Relaxed structures: SnSiC2

In SnSiC2, one Sn atom in 12 (site 2 of 3) was replaced by In or Pb. All runs used one cell of 48 atoms, in which the atoms and the lattice relaxed.

SnSiC2 (P3m1), relaxed in PBEsol (VASP):
{"group": "P3m1", "cell": {"a": 3.32, "c": 16.409}, "sites": [["C", "1a", 0, 0, 0.296], ["C", "1a", 0, 0, 0.9605], ["C", "1b", "1/3", "2/3", 0.4434], ["C", "1b", "1/3", "2/3", 0.8109], ["C", "1c", "2/3", "1/3", 0.1104], ["C", "1c", "2/3", "1/3", 0.6255], ["Si", "1a", 0, 0, 0.8455], ["Si", "1b", "1/3", "2/3", 0.3305], ["Si", "1c", "2/3", "1/3", 0.997], ["Sn", "1a", 0, 0, 0.1622], ["Sn", "1b", "1/3", "2/3", 0.677], ["Sn", "1c", "2/3", "1/3", 0.4948]]}

In substituting for Sn (site 2 of 3) in SnSiC2 (P3m1), 1 in 12, relaxed in PBEsol (VASP):
{"group": "P3m1", "cell": {"a": 6.625, "c": 16.471}, "sites": [["C", "1a", 0, 0, 0.1852], ["C", "1a", 0, 0, 0.5574], ["C", "1b", "1/3", "2/3", 0.0395], ["C", "1b", "1/3", "2/3", 0.7045], ["C", "1c", "2/3", "1/3", 0.3751], ["C", "1c", "2/3", "1/3", 0.8893], ["C", "3d", 0.0001, 0.5, 0.1888], ["C", "3d", 0.1667, 0.3334, 0.8899], ["C", "3d", 0.168, 0.336, 0.3763], ["C", "3d", 0.3332, 0.1666, 0.7045], ["C", "3d", 0.3349, 0.1674, 0.0388], ["C", "3d", 0.5001, 0.0002, 0.5577], ["In", "1a", 0, 0, 0.3187], ["Si", "1a", 0, 0, 0.6701], ["Si", "1b", "1/3", "2/3", 0.1544], ["Si", "1c", "2/3", "1/3", 0.0024], ["Si", "3d", 0.1666, 0.3332, 0.003], ["Si", "3d", 0.3308, 0.1654, 0.1537], ["Si", "3d", 0.5001, 0.0001, 0.6702], ["Sn", "1b", "1/3", "2/3", 0.838], ["Sn", "1c", "2/3", "1/3", 0.5054], ["Sn", "3d", 0.0008, 0.5004, 0.3223], ["Sn", "3d", 0.1669, 0.3339, 0.505], ["Sn", "3d", 0.3332, 0.1666, 0.838]]}

Pb substituting for Sn (site 2 of 3) in SnSiC2 (P3m1), 1 in 12, relaxed in PBEsol (VASP):
{"group": "P3m1", "cell": {"a": 6.651, "c": 16.451}, "sites": [["C", "1a", 0, 0, 0.184], ["C", "1a", 0, 0, 0.5571], ["C", "1b", "1/3", "2/3", 0.0393], ["C", "1b", "1/3", "2/3", 0.7042], ["C", "1c", "2/3", "1/3", 0.3746], ["C", "1c", "2/3", "1/3", 0.8889], ["C", "3d", 0.0001, 0.5, 0.189], ["C", "3d", 0.1667, 0.3335, 0.8895], ["C", "3d", 0.1707, 0.3414, 0.3765], ["C", "3d", 0.3331, 0.1666, 0.7043], ["C", "3d", 0.3345, 0.1673, 0.0387], ["C", "3d", 0.5004, 0.0008, 0.5575], ["Pb", "1a", 0, 0, 0.3215], ["Si", "1a", 0, 0, 0.6698], ["Si", "1b", "1/3", "2/3", 0.1542], ["Si", "1c", "2/3", "1/3", 0.0019], ["Si", "3d", 0.1668, 0.3336, 0.0026], ["Si", "3d", 0.3344, 0.1672, 0.1533], ["Si", "3d", 0.5002, 0.0004, 0.6699], ["Sn", "1b", "1/3", "2/3", 0.8377], ["Sn", "1c", "2/3", "1/3", 0.5055], ["Sn", "3d", 0.167, 0.334, 0.5064], ["Sn", "3d", 0.3331, 0.1665, 0.8378], ["Sn", "3d", 0.5, 0, 0.3233]]}
